Relaxed structures from a DFT study of vanadium (V, which isn't a vacancy) on B's site in BN (P63/mmc)

They can include metastable forms and reference structures, such as a clean host or a free molecule. Learned potentials proposed many of the starting structures, and made any amorphous part.

A periodic cell (B47N48V, charge -2, net moment 2 μB), relaxed in HSE06:
96
Lattice="3.7508 -6.4965 6.5286 -7.5016 0 6.5286 -5.001 -8.662 0" pbc="T T T"
N -3.651 -8 1.205
N -3.758 -3.58 1.497
B -2.516 -2.881 1.501
N -2.53 -1.455 1.502
N -2.511 -5.777 1.557
B -1.269 -5.055 1.578
N -1.26 -3.606 1.574
B -0.009 -2.874 1.578
N -0.005 -1.439 1.556
B -3.779 -5.018 1.673
B -1.294 -0.718 1.672
N -6.381 -8.027 1.998
N -4.993 -5.614 2.01
V -4.684 -7.4 2.703
B -3.753 -7.945 4.58
N -2.5 -11.557 4.949
B -7.497 -10.101 4.908
B -2.518 -10.106 4.936
N -8.755 -9.381 4.866
N -3.754 -9.41 4.946
N -1.254 -9.382 4.875
B -8.758 -7.934 4.884
B -6.263 -7.93 4.933
B -1.26 -7.926 4.909
N -7.52 -7.209 4.944
N -5.029 -7.202 4.937
N -2.481 -7.202 4.917
N 0.006 -7.214 4.916
B -7.511 -5.767 4.926
B -5.015 -5.771 4.935
B 0.003 -5.773 4.942
N 1.255 -5.055 4.935
N -3.752 -5.047 4.947
B -6.259 -3.606 4.896
B -3.75 -3.614 4.907
N -5.004 -2.888 4.874
N -2.5 -2.886 4.918
B -5 -1.445 4.853
B -3.749 -12.274 4.963
N -5.001 -11.558 4.984
B -4.987 -10.108 4.976
N -6.254 -9.385 4.954
B -2.494 -5.785 4.953
N -6.266 -5.039 4.956
N -1.244 -5.049 4.962
B -1.247 -3.611 4.957
B -11.222 -9.389 7.934
B -9.983 -7.244 7.932
N -9.978 -10.137 8.026
N -8.715 -7.949 8.029
N -7.496 -10.112 8.141
N -2.52 -10.075 8.13
B -8.743 -9.391 8.062
B -3.759 -9.37 8.122
B -1.265 -9.371 8.069
N -6.244 -7.942 8.145
N -3.764 -7.927 8.117
N -1.27 -7.929 8.063
B -7.491 -7.221 8.106
B -5.005 -7.211 8.13
B -2.514 -7.214 8.086
B -0.018 -7.214 8.074
N -7.508 -5.775 8.122
N -5.015 -5.768 8.142
N -2.52 -5.773 8.12
N -0.038 -5.773 8.135
B -3.761 -5.055 8.139
B -1.268 -5.054 8.141
B -6.266 -5.046 8.132
N -6.256 -3.607 8.121
N -3.748 -3.618 8.15
B -4.995 -2.898 8.108
N -6.256 -12.272 8.182
B -7.499 -11.553 8.157
B -4.992 -11.554 8.223
N -5.004 -10.103 8.175
B -6.249 -9.387 8.151
B -3.77 -13.741 8.339
N -3.758 -12.27 8.334
B -2.491 -11.518 8.34
B -7.507 -14.435 11.407
N -8.754 -13.715 11.398
N -6.257 -13.711 11.382
B -8.757 -12.273 11.436
B -6.26 -12.268 11.405
N -7.507 -11.547 11.406
N -5.011 -11.542 11.42
B -7.514 -10.1 11.407
B -5.008 -10.101 11.407
N -6.255 -9.38 11.399
N -3.757 -9.377 11.4
B -6.253 -7.935 11.421
B -3.751 -7.935 11.389
N -5 -7.216 11.405
N -2.5 -7.219 11.365
B -4.999 -5.773 11.432

A periodic cell (B47N48V, charge -4, net moment 4 μB), relaxed in HSE06:
96
Lattice="3.7508 -6.4965 6.5286 -7.5016 0 6.5286 -5.001 -8.662 0" pbc="T T T"
N -0.014 -1.458 1.408
B -3.74 -9.322 1.465
N -6.351 -7.999 1.521
B -2.562 -7.266 1.504
N -2.503 -5.76 1.466
B -3.764 -5.019 1.548
N -3.755 -3.569 1.538
B -2.51 -2.883 1.548
B -0.009 -2.868 1.533
N -2.536 -1.46 1.55
B -1.286 -0.726 1.483
B -1.275 -5.058 1.553
N -1.258 -3.607 1.571
N -4.996 -5.651 1.681
V -4.634 -7.467 2.402
B -3.704 -7.966 4.346
N -5.014 -7.212 4.625
B -6.252 -7.934 4.701
B -5.004 -5.783 4.699
N -6.262 -9.387 4.825
N -3.756 -9.406 4.835
N -7.515 -7.21 4.8
N -2.479 -7.205 4.832
B -7.511 -5.772 4.81
N -6.26 -5.046 4.791
N -3.751 -5.049 4.81
B -6.26 -3.609 4.845
N -5.011 -11.55 4.937
B -7.509 -10.093 4.891
B -4.993 -10.099 4.867
B -2.525 -10.108 4.906
N -1.257 -9.381 4.899
B -1.26 -7.924 4.89
N 0.005 -7.209 4.947
B -2.496 -5.789 4.854
B 0.003 -5.766 4.946
N -1.25 -5.044 4.923
B -3.759 -3.614 4.854
B -1.257 -3.604 4.916
N -5.009 -2.886 4.868
N -2.51 -2.883 4.899
B -3.756 -12.269 4.971
N -2.51 -11.554 4.98
N -8.762 -9.376 4.957
B -8.773 -7.917 4.962
N 1.247 -5.047 4.978
B -5.024 -1.434 4.991
B -1.263 -12.291 5.096
N -9.992 -7.202 5.12
B 2.515 -5.755 5.107
N -6.255 -0.737 5.128
N -11.082 -8.034 7.251
B -3.756 -13.74 8.118
N -2.519 -10.068 8.102
B -3.757 -9.368 8.137
B -1.261 -9.368 8.102
N -1.273 -7.927 8.141
B -0.018 -7.216 8.118
N -7.505 -5.777 8.148
N -0.042 -5.776 8.133
N -6.253 -3.611 8.145
N -6.254 -12.274 8.202
N -3.757 -12.267 8.169
B -7.498 -11.553 8.224
B -4.989 -11.556 8.185
B -2.48 -11.53 8.152
N -9.987 -10.119 8.181
N -7.49 -10.115 8.229
N -5.001 -10.103 8.18
B -8.751 -9.387 8.208
B -6.248 -9.388 8.207
N -8.738 -7.952 8.202
N -6.25 -7.944 8.202
N -3.766 -7.926 8.172
B -7.518 -7.228 8.191
B -5.012 -7.212 8.191
B -2.515 -7.21 8.163
N -5.011 -5.771 8.197
N -2.521 -5.77 8.191
B -1.267 -5.056 8.183
B -6.267 -5.046 8.17
B -3.762 -5.049 8.212
N -3.749 -3.612 8.225
B -5.003 -2.874 8.192
N -5.009 -11.542 11.394
B -5.007 -10.102 11.411
N -6.257 -9.377 11.443
N -3.758 -9.381 11.405
B -6.258 -12.282 11.542
N -7.511 -11.545 11.544
B -7.518 -10.106 11.47
B -6.247 -7.928 11.489
N -5.002 -7.213 11.548
B -3.738 -7.929 11.554
N -8.765 -13.705 11.749
B -7.484 -14.441 12.201

A periodic cell (B47N48V, charge -3, net moment 5 μB), relaxed in HSE06:
96
Lattice="3.7508 -6.4965 6.5286 -7.5016 0 6.5286 -5.001 -8.662 0" pbc="T T T"
N -2.503 -5.75 1.391
N -0.023 -1.455 1.394
B -1.273 -5.05 1.496
B -3.769 -5.018 1.53
N -3.761 -3.57 1.482
N -1.263 -3.603 1.521
B -2.516 -2.879 1.481
B -0.015 -2.871 1.499
N -2.542 -1.456 1.493
B -1.29 -0.726 1.535
N -6.341 -8.015 1.764
N -4.983 -5.661 1.767
V -4.53 -7.491 2.468
B -3.739 -7.95 4.658
N -5.019 -7.21 4.736
B -6.267 -7.939 4.781
N -7.512 -7.211 4.841
B -7.511 -5.77 4.823
B -5.006 -5.767 4.759
N -6.258 -5.046 4.807
N -3.75 -5.046 4.848
B -6.259 -3.605 4.837
N -5.009 -11.548 4.921
B -7.513 -10.096 4.909
B -5.002 -10.103 4.901
B -2.513 -10.112 4.923
N -6.259 -9.385 4.881
N -3.756 -9.397 4.906
N -1.258 -9.381 4.901
B -1.253 -7.932 4.9
N -2.489 -7.209 4.894
N 0.002 -7.212 4.913
B -2.5 -5.777 4.877
B 0.002 -5.768 4.919
N -1.252 -5.047 4.897
B -3.758 -3.607 4.86
B -1.256 -3.605 4.899
N -5.007 -2.885 4.858
N -2.507 -2.883 4.892
B -3.755 -12.27 4.95
N -2.509 -11.552 4.96
N -8.76 -9.378 4.965
B -8.774 -7.922 4.973
N 1.246 -5.048 4.95
B -5.024 -1.433 4.979
N -9.993 -7.203 5.107
N -6.257 -0.738 5.106
N -11.087 -8.035 7.241
B -11.247 -9.351 7.915
B -10.028 -7.24 7.916
N -2.52 -10.075 8.109
B -3.761 -9.375 8.143
B -1.265 -9.368 8.074
N -1.279 -7.925 8.106
B -2.52 -7.208 8.144
B -0.023 -7.215 8.088
N -7.508 -5.773 8.109
N -0.039 -5.776 8.132
B -6.269 -5.043 8.141
N -6.258 -3.606 8.115
B -3.749 -13.747 8.227
N -6.255 -12.27 8.207
N -3.747 -12.275 8.248
B -7.502 -11.551 8.221
B -4.985 -11.562 8.215
B -2.473 -11.538 8.217
N -9.994 -10.116 8.158
N -7.496 -10.111 8.22
N -5.007 -10.108 8.187
B -8.754 -9.384 8.18
B -6.252 -9.385 8.202
N -8.74 -7.946 8.157
N -6.254 -7.939 8.19
N -3.768 -7.929 8.155
B -7.516 -7.221 8.161
B -5.013 -7.211 8.18
N -5.015 -5.769 8.182
N -2.521 -5.767 8.17
B -1.266 -5.053 8.176
B -3.765 -5.048 8.197
N -3.754 -3.61 8.215
B -5.006 -2.876 8.174
N -5.007 -11.542 11.381
B -5.006 -10.102 11.388
N -6.258 -9.379 11.414
N -3.756 -9.381 11.382
B -6.257 -12.282 11.524
N -7.51 -11.546 11.52
B -7.513 -10.109 11.452
B -6.246 -7.931 11.458
B -3.74 -7.931 11.526
N -5.004 -7.213 11.52
B -8.761 -12.291 11.595
B -4.987 -5.758 11.594
N -8.769 -13.706 11.729
B -7.492 -14.443 12.162

A periodic cell (B47N48V, charge -2), relaxed in HSE06:
96
Lattice="3.7508 -6.4965 6.5286 -7.5016 0 6.5286 -5.001 -8.662 0" pbc="T T T"
N -3.614 -8.019 1.281
B -3.712 -9.395 1.518
B -2.473 -7.246 1.519
B -3.765 -5.02 1.526
B -1.284 -0.727 1.526
N -2.501 -5.776 1.553
B -1.261 -5.057 1.65
B -0.001 -2.877 1.648
N 0.002 -1.445 1.55
N -1.251 -3.609 1.692
N -3.749 -3.588 1.764
B -2.505 -2.885 1.756
N -2.517 -1.457 1.761
B -3.76 -12.265 4.864
N -5.014 -11.541 4.877
N -2.518 -11.541 4.867
B -7.51 -10.1 4.924
B -5.007 -10.1 4.89
B -2.504 -10.114 4.896
N -8.755 -9.382 4.935
N -6.256 -9.379 4.911
N -3.756 -9.38 4.897
N -1.249 -9.385 4.927
B -8.759 -7.93 4.904
B -6.251 -7.936 4.896
B -3.75 -7.941 4.899
B -1.245 -7.944 4.927
N -7.496 -7.217 4.897
N -4.998 -7.218 4.901
N -2.5 -7.219 4.92
N 0.001 -7.219 4.931
B -7.496 -5.776 4.886
B -4.998 -5.778 4.903
B -2.498 -5.776 4.918
B 0.006 -5.768 4.909
N -6.245 -5.057 4.904
N -3.749 -5.056 4.922
N -1.255 -5.05 4.915
N 1.234 -5.042 4.871
B -6.248 -3.614 4.907
B -3.753 -3.611 4.928
B -1.256 -3.606 4.907
N -4.999 -2.893 4.932
N -2.506 -2.884 4.933
B -5.013 -1.442 4.925
V -1.245 -13.717 6.742
N -2.641 -14.517 7.779
N -1.252 -12.106 7.774
B -3.778 -13.742 8.033
B -2.492 -11.511 8.032
N -3.752 -12.271 8.055
N -6.249 -12.274 8.205
B -7.494 -11.556 8.225
B -4.989 -11.557 8.165
N -9.975 -10.135 8.231
N -7.488 -10.113 8.227
N -4.998 -10.106 8.207
B -8.738 -9.392 8.231
B -6.243 -9.389 8.225
B -3.755 -9.37 8.244
N -8.714 -7.949 8.234
N -6.239 -7.944 8.229
N -3.757 -7.929 8.246
B -7.486 -7.222 8.23
B -5 -7.211 8.233
N -7.502 -5.777 8.204
N -5.008 -5.772 8.21
N -2.513 -5.776 8.233
N -0.034 -5.778 8.25
B -3.755 -5.057 8.232
B -1.264 -5.057 8.243
B -6.258 -5.049 8.214
N -6.249 -3.61 8.201
N -3.741 -3.619 8.217
B -4.988 -2.901 8.229
N -2.516 -10.074 8.254
B -1.254 -9.375 8.28
N -1.261 -7.933 8.292
B -2.505 -7.214 8.265
B -0.009 -7.219 8.278
N -8.753 -13.716 11.154
N -6.236 -13.703 11.41
B -6.241 -12.268 11.398
N -7.484 -11.544 11.402
N -4.987 -11.547 11.402
B -7.496 -10.118 11.438
B -4.998 -10.108 11.422
N -6.247 -9.387 11.443
N -3.746 -9.397 11.421
B -3.749 -7.952 11.414
B -6.238 -7.941 11.444
N -4.997 -7.238 11.41
N -2.503 -7.238 11.424
B -7.524 -14.424 11.499
B -8.752 -12.295 11.47
B -4.981 -5.763 11.473

A periodic cell (B47N48V, charge -2, net moment 4 μB), relaxed in HSE06:
96
Lattice="3.7508 -6.4965 6.5286 -7.5016 0 6.5286 -5.001 -8.662 0" pbc="T T T"
N -3.663 -8.002 1.318
B -3.785 -5.03 1.427
N -2.505 -5.779 1.483
B -2.511 -2.874 1.526
B -3.733 -9.373 1.552
B -1.268 -5.055 1.562
N -1.26 -3.607 1.586
B -0.01 -2.872 1.631
N -2.521 -1.447 1.568
N -0.01 -1.443 1.667
B -1.281 -0.703 1.77
N -6.368 -8.006 2.087
V -4.726 -7.125 2.788
B -3.758 -7.965 4.796
B -5.018 -5.772 4.817
B -3.75 -12.278 4.94
N -2.502 -11.56 4.919
B -7.5 -10.106 4.922
B -2.508 -10.117 4.927
N -8.752 -9.382 4.892
N -1.255 -9.384 4.879
B -8.756 -7.935 4.904
B -6.264 -7.945 4.919
B -1.255 -7.936 4.884
N -7.512 -7.212 4.941
N -5.014 -7.221 4.939
N -2.493 -7.214 4.881
N 0.002 -7.217 4.892
B -7.51 -5.766 4.917
B -2.498 -5.776 4.901
B 0.002 -5.775 4.918
N -1.247 -5.053 4.921
N 1.252 -5.058 4.923
N -6.272 -5.038 4.917
N -3.743 -5.047 4.881
B -6.258 -3.607 4.891
B -3.75 -3.613 4.884
B -1.25 -3.612 4.93
N -5.002 -2.885 4.873
N -2.5 -2.888 4.911
B -5.001 -1.443 4.877
N -5.002 -11.56 4.956
B -4.999 -10.117 4.97
N -6.253 -9.391 4.972
N -3.752 -9.414 4.969
B -9.993 -7.258 7.934
N -1.264 -12.167 7.975
N -0.001 -10.074 7.986
B -1.262 -9.376 8.048
B -2.489 -11.534 8.105
N -9.983 -10.134 8.145
N -2.523 -10.073 8.092
B -8.746 -9.394 8.12
B -3.76 -9.372 8.133
N -8.716 -7.953 8.054
N -3.761 -7.929 8.139
N -1.267 -7.934 8.083
B -7.492 -7.226 8.113
B -5.004 -7.213 8.15
B -2.509 -7.216 8.113
B -0.013 -7.217 8.108
N -7.507 -5.78 8.127
N -2.518 -5.775 8.129
N -0.031 -5.778 8.141
B -1.261 -5.06 8.144
B -6.266 -5.049 8.147
N -6.257 -12.278 8.184
N -3.758 -12.272 8.239
B -7.5 -11.558 8.178
B -4.992 -11.562 8.196
N -7.495 -10.117 8.168
N -5.004 -10.108 8.169
B -6.248 -9.392 8.161
N -6.242 -7.945 8.155
N -5.014 -5.772 8.155
B -3.761 -5.057 8.153
N -6.256 -3.611 8.162
N -3.75 -3.621 8.172
B -4.998 -2.896 8.17
B -3.756 -13.743 8.331
B -7.505 -14.436 11.445
N -8.752 -13.717 11.413
N -6.254 -13.711 11.41
B -8.754 -12.277 11.449
B -6.257 -12.268 11.418
N -7.505 -11.547 11.407
N -5.01 -11.541 11.424
B -7.51 -10.104 11.408
B -5.006 -10.1 11.415
N -6.256 -9.38 11.402
N -3.756 -9.377 11.418
B -6.252 -7.937 11.421
B -3.751 -7.936 11.419
N -5.002 -7.217 11.425
N -2.5 -7.219 11.403
B -4.996 -5.773 11.442

A periodic cell (B47N48V, charge +2), relaxed in DD-RSH-CAM:
96
Lattice="3.7508 -6.4965 6.5286 -7.5016 0 6.5286 -5.001 -8.662 0" pbc="T T T"
V -5 -7.222 0.779
N -3.646 -8.001 1.464
B -3.72 -9.461 1.604
B -2.418 -7.206 1.601
N -2.489 -5.772 1.615
B -1.225 -5.051 1.648
B -3.7 -5.001 1.605
N 0.003 -1.456 1.62
B -1.27 -0.791 1.611
N -3.743 -3.592 1.659
N -1.243 -3.613 1.657
B -2.489 -2.894 1.669
B 0.011 -2.91 1.651
N -2.512 -1.459 1.663
B -3.758 -12.267 4.901
N -4.998 -11.551 4.885
N -2.5 -11.547 4.912
B -7.495 -10.11 4.883
B -5.001 -10.105 4.878
B -2.504 -10.093 4.879
N -8.748 -9.386 4.884
N -6.248 -9.384 4.87
N -3.751 -9.382 4.866
N -1.251 -9.382 4.88
B -8.737 -7.947 4.882
B -6.247 -7.941 4.876
B -3.754 -7.937 4.875
B -1.256 -7.937 4.877
N -7.499 -7.218 4.866
N -5.001 -7.217 4.873
N -2.502 -7.218 4.869
N -0.002 -7.218 4.884
B -7.499 -5.775 4.875
B -5.002 -5.775 4.879
B -2.504 -5.775 4.878
B -0.013 -5.779 4.885
N -6.253 -5.052 4.87
N -3.752 -5.054 4.873
N -1.252 -5.054 4.88
N 1.249 -5.054 4.916
B -6.25 -3.611 4.88
B -3.748 -3.612 4.882
B -1.251 -3.61 4.885
N -5 -2.89 4.88
N -2.498 -2.889 4.883
B -4.988 -1.454 4.888
N -2.604 -14.492 7.995
N -1.254 -12.154 7.986
B -3.833 -13.696 8.13
N -3.766 -12.262 8.139
B -2.558 -11.488 8.126
N -6.261 -12.269 8.18
B -7.507 -11.55 8.18
B -5.027 -11.533 8.169
N -9.983 -10.131 8.179
N -7.498 -10.108 8.177
N -5.008 -10.099 8.174
N -2.515 -10.078 8.176
B -8.733 -9.394 8.175
B -6.253 -9.378 8.176
B -3.771 -9.363 8.18
B -1.254 -9.369 8.185
N -8.72 -7.945 8.173
N -6.241 -7.938 8.181
N -3.754 -7.932 8.185
N -1.256 -7.937 8.188
B -7.474 -7.216 8.181
B -4.998 -7.214 8.181
B -2.509 -7.214 8.185
B -0.015 -7.222 8.187
N -7.492 -5.776 8.181
N -5 -5.775 8.191
N -2.51 -5.776 8.194
N -0.032 -5.776 8.182
B -6.243 -5.058 8.183
B -3.754 -5.058 8.18
B -1.278 -5.046 8.185
N -6.245 -3.617 8.185
N -3.748 -3.619 8.194
B -4.99 -2.912 8.186
N -6.248 -13.716 11.441
B -6.243 -12.267 11.425
N -7.501 -11.548 11.44
N -5.003 -11.549 11.408
B -7.503 -10.094 11.408
B -5.002 -10.105 11.407
N -6.252 -9.383 11.406
N -3.752 -9.382 11.414
B -6.263 -7.945 11.411
B -3.75 -7.949 11.43
N -5.002 -7.219 11.444
N -2.497 -7.221 11.447
B -7.459 -14.462 11.496
B -8.752 -12.224 11.495
B -5.042 -5.798 11.497
N -8.75 -13.715 11.757

A periodic cell (B47N48V, charge +1, net moment 1 μB), relaxed in DD-RSH-CAM:
96
Lattice="3.7508 -6.4965 6.5286 -7.5016 0 6.5286 -5.001 -8.662 0" pbc="T T T"
N -6.35 -8.001 1.537
N -3.644 -8.012 1.533
B -3.714 -9.438 1.622
B -2.45 -7.224 1.638
N -2.498 -5.774 1.622
B -1.242 -5.054 1.647
B -3.729 -5.008 1.603
B 0.004 -2.899 1.641
N 0.003 -1.451 1.614
B -1.276 -0.763 1.632
N -3.745 -3.588 1.683
N -1.247 -3.613 1.657
B -2.497 -2.889 1.688
N -2.517 -1.461 1.695
B -3.759 -12.266 4.865
N -5 -11.55 4.877
N -2.501 -11.546 4.856
B -7.497 -10.109 4.892
B -5.001 -10.104 4.879
B -2.504 -10.094 4.86
N -8.749 -9.385 4.887
N -6.249 -9.384 4.885
N -3.751 -9.382 4.869
N -1.251 -9.382 4.87
B -8.739 -7.946 4.874
B -6.247 -7.941 4.883
B -3.754 -7.937 4.88
B -1.255 -7.937 4.878
N -7.499 -7.219 4.875
N -5.001 -7.218 4.891
N -2.501 -7.218 4.882
N -0.001 -7.218 4.879
B -7.498 -5.776 4.876
B -5.001 -5.777 4.889
B -2.504 -5.775 4.888
B -0.012 -5.778 4.875
N -6.251 -5.053 4.881
N -3.751 -5.054 4.891
N -1.252 -5.053 4.886
N 1.248 -5.053 4.87
B -6.249 -3.612 4.882
B -3.749 -3.612 4.894
B -1.252 -3.61 4.888
N -5 -2.889 4.889
N -2.499 -2.889 4.897
B -4.99 -1.452 4.881
V -1.242 -13.731 7.196
N -1.255 -12.139 7.953
N -3.755 -12.264 8.141
B -2.53 -11.494 8.118
B -3.796 -13.714 8.165
N -6.253 -12.271 8.181
B -7.498 -11.552 8.18
B -5.009 -11.542 8.167
N -9.975 -10.139 8.199
N -7.492 -10.112 8.181
N -5.003 -10.101 8.173
N -2.517 -10.073 8.192
B -8.734 -9.395 8.193
B -6.248 -9.382 8.176
B -3.765 -9.363 8.187
B -1.255 -9.369 8.202
N -8.721 -7.948 8.201
N -6.242 -7.94 8.181
N -3.756 -7.928 8.188
N -1.258 -7.935 8.206
B -7.482 -7.219 8.187
B -5.001 -7.213 8.179
B -2.507 -7.214 8.193
B -0.012 -7.22 8.216
N -7.498 -5.776 8.179
N -5.003 -5.773 8.186
N -2.509 -5.775 8.197
N -0.027 -5.775 8.213
B -6.251 -5.055 8.176
B -3.753 -5.058 8.177
B -1.267 -5.05 8.195
N -6.248 -3.615 8.176
N -3.743 -3.621 8.191
B -4.989 -2.91 8.187
B -7.466 -14.456 11.414
N -6.248 -13.715 11.398
B -6.244 -12.267 11.389
B -8.752 -12.23 11.409
N -7.5 -11.546 11.384
N -5.001 -11.549 11.397
B -7.502 -10.095 11.388
B -5.001 -10.105 11.399
N -6.252 -9.383 11.396
N -3.751 -9.383 11.405
B -6.261 -7.944 11.398
B -3.75 -7.949 11.4
N -5.002 -7.219 11.401
N -2.498 -7.22 11.405
B -5.036 -5.793 11.416
N -8.751 -13.714 11.601

A periodic cell (B47N48V, net moment 2 μB), relaxed in DD-RSH-CAM:
96
Lattice="3.7508 -6.4965 6.5286 -7.5016 0 6.5286 -5.001 -8.662 0" pbc="T T T"
N -3.75 -3.58 1.521
B -2.505 -2.886 1.53
N -2.526 -1.461 1.518
B -3.711 -9.415 1.627
B -2.456 -7.239 1.628
N -2.5 -5.775 1.634
B -1.255 -5.054 1.603
B -3.753 -5.013 1.615
N -1.252 -3.61 1.58
B -0.002 -2.885 1.603
N 0 -1.447 1.631
B -1.287 -0.742 1.609
N -6.382 -8.009 1.736
N -3.62 -8.018 1.745
N -5.009 -5.628 1.744
V -5.003 -7.222 2.683
B -3.749 -12.273 4.902
N -2.499 -11.551 4.9
N -5.001 -11.549 4.913
B -7.51 -10.108 4.918
B -5.001 -10.113 4.941
B -2.492 -10.113 4.916
N -8.753 -9.383 4.9
N -3.749 -9.386 4.948
N -1.248 -9.385 4.893
B -8.762 -7.942 4.918
B -1.24 -7.944 4.905
N -5.001 -7.218 4.871
N -2.497 -7.218 4.942
N 0.001 -7.218 4.882
B -7.508 -5.77 4.94
B -2.494 -5.771 4.934
B 0.003 -5.774 4.892
N -3.75 -5.05 4.947
N -1.251 -5.052 4.905
N 1.251 -5.052 4.888
N -6.252 -5.049 4.949
B -6.254 -3.599 4.912
B -3.752 -3.601 4.916
B -1.25 -3.609 4.907
N -5.001 -2.886 4.898
N -2.501 -2.886 4.906
B -5.006 -1.441 4.891
N -6.253 -9.385 4.95
B -6.279 -7.955 4.967
B -3.723 -7.956 4.963
N -7.504 -7.218 4.95
B -5.002 -5.743 4.965
N -6.256 -12.272 8.131
B -7.499 -11.555 8.13
B -5.003 -11.551 8.143
N -9.972 -10.142 8.088
N -7.49 -10.114 8.123
N -5.004 -10.103 8.129
N -2.523 -10.066 8.074
B -8.735 -9.396 8.101
B -6.247 -9.387 8.127
B -3.764 -9.366 8.103
B -1.259 -9.369 8.065
N -8.708 -7.951 8.089
N -6.24 -7.941 8.117
N -3.762 -7.927 8.106
N -1.268 -7.932 8.074
B -7.483 -7.219 8.113
B -5.004 -7.211 8.13
B -2.511 -7.212 8.102
B -0.018 -7.219 8.063
N -7.5 -5.775 8.131
N -5.008 -5.773 8.128
N -2.518 -5.774 8.114
N -0.047 -5.777 8.072
B -6.257 -5.05 8.135
B -3.758 -5.055 8.13
B -1.274 -5.053 8.105
N -6.252 -3.613 8.132
N -3.746 -3.62 8.126
B -4.991 -2.906 8.115
B -3.798 -13.73 8.151
N -3.76 -12.267 8.171
B -2.512 -11.503 8.155
B -7.505 -14.435 11.419
N -8.752 -13.715 11.405
N -6.252 -13.714 11.427
B -8.75 -12.275 11.422
B -6.254 -12.272 11.427
N -7.501 -11.55 11.414
N -5 -11.55 11.434
B -7.498 -10.108 11.412
B -5.002 -10.105 11.417
N -6.25 -9.384 11.4
N -3.751 -9.383 11.416
B -6.248 -7.94 11.405
B -3.751 -7.937 11.409
N -5 -7.218 11.401
N -2.501 -7.217 11.409
B -4.999 -5.774 11.415

A periodic cell (B47N48V, charge -1, net moment 3 μB), relaxed in DD-RSH-CAM:
96
Lattice="3.7508 -6.4965 6.5286 -7.5016 0 6.5286 -5.001 -8.662 0" pbc="T T T"
B -1.289 -0.723 1.376
B -2.51 -2.892 1.543
N -3.751 -3.59 1.593
N -1.25 -3.609 1.593
B -0.003 -2.87 1.584
N -0.003 -1.433 1.555
B -3.705 -9.387 1.675
B -1.268 -5.057 1.669
B -2.486 -7.25 1.799
N -2.504 -5.778 1.785
B -3.776 -5.03 1.797
N -3.626 -8.031 1.975
N -5.021 -5.624 1.996
V -5.298 -7.398 2.756
B -3.746 -12.272 4.885
N -2.497 -11.55 4.892
N -4.998 -11.549 4.899
B -7.501 -10.104 4.895
B -4.995 -10.11 4.936
B -2.497 -10.109 4.922
N -8.749 -9.379 4.88
N -6.246 -9.385 4.925
N -1.248 -9.385 4.899
B -8.754 -7.936 4.898
B -6.251 -7.939 4.936
B -1.244 -7.941 4.908
N -7.5 -7.211 4.93
N 0.003 -7.217 4.868
B -7.505 -5.766 4.945
B -2.493 -5.77 4.941
B 0.005 -5.773 4.873
N 1.252 -5.05 4.855
N -1.245 -5.049 4.898
B -6.252 -3.605 4.918
B -3.749 -3.603 4.919
B -1.248 -3.607 4.894
N -5 -2.884 4.901
N -2.498 -2.883 4.896
B -5 -1.441 4.883
N -3.747 -9.385 4.966
B -3.727 -7.942 4.974
N -4.985 -7.208 4.999
N -2.489 -7.213 4.966
B -4.991 -5.753 4.978
N -6.251 -5.048 4.974
N -3.741 -5.043 4.973
N -2.606 -14.492 7.769
B -3.775 -13.741 7.915
N 1.225 -7.965 7.973
B -0.012 -7.218 8.002
N -0.043 -5.775 7.986
N -6.246 -12.268 8.101
N -3.744 -12.276 8.098
B -7.491 -11.553 8.116
B -4.982 -11.556 8.111
N -9.967 -10.134 8.086
N -7.482 -10.112 8.124
N -4.996 -10.104 8.128
N -2.514 -10.066 8.088
B -8.731 -9.388 8.125
B -6.238 -9.384 8.132
B -3.752 -9.367 8.103
B -1.252 -9.371 8.098
N -6.239 -7.938 8.135
N -3.757 -7.925 8.118
N -1.262 -7.928 8.072
B -7.489 -7.217 8.149
B -5 -7.208 8.139
B -2.506 -7.211 8.103
N -5.003 -5.767 8.143
N -2.513 -5.771 8.117
B -1.265 -5.051 8.074
B -3.753 -5.05 8.131
N -6.252 -3.608 8.136
N -3.743 -3.614 8.119
B -4.991 -2.895 8.106
B -2.482 -11.51 8.218
N -8.715 -7.946 8.152
N -7.501 -5.771 8.168
B -6.257 -5.047 8.151
B -7.506 -14.435 11.406
N -8.751 -13.715 11.384
N -6.251 -13.716 11.415
B -8.749 -12.275 11.414
B -6.254 -12.273 11.426
N -7.5 -11.549 11.413
N -5.003 -11.548 11.438
B -7.5 -10.106 11.414
B -5 -10.105 11.415
N -6.249 -9.385 11.393
N -3.75 -9.382 11.411
B -6.249 -7.94 11.387
B -3.749 -7.937 11.394
N -5 -7.221 11.372
N -2.498 -7.217 11.395
B -4.998 -5.775 11.405
